Relaxed structures: InN

A uniaxial stress strained InN along [0001]. Positive strain is tensile. The atoms and the rest of the lattice relaxed, so that the only stress is the imposed one.

InN (P63mc), -0.5% uniaxial strain along [0001], relaxed in PBEsol (GPAW):
{"group": "P6_3mc", "cell": {"a": 3.537, "c": 5.678}, "sites": [["In", "2b", "1/3", "2/3", 0.9999], ["N", "2b", "1/3", "2/3", 0.3801]]}

InN (P63mc), -1% uniaxial strain along [0001], relaxed in PBEsol (GPAW):
{"group": "P6_3mc", "cell": {"a": 3.542, "c": 5.65}, "sites": [["In", "2b", "1/3", "2/3", 0.9991], ["N", "2b", "1/3", "2/3", 0.3809]]}

InN (P63mc), -1.5% uniaxial strain along [0001], relaxed in PBEsol (GPAW):
{"group": "P6_3mc", "cell": {"a": 3.547, "c": 5.621}, "sites": [["In", "2b", "1/3", "2/3", 0.9984], ["N", "2b", "1/3", "2/3", 0.3816]]}

InN (P63mc), -1.5% uniaxial strain along [0001], other dimensions held, relaxed in PBEsol (GPAW):
{"group": "P6_3mc", "cell": {"a": 3.532, "c": 5.621}, "sites": [["In", "2b", "1/3", "2/3", 0.9988], ["N", "2b", "1/3", "2/3", 0.3812]]}
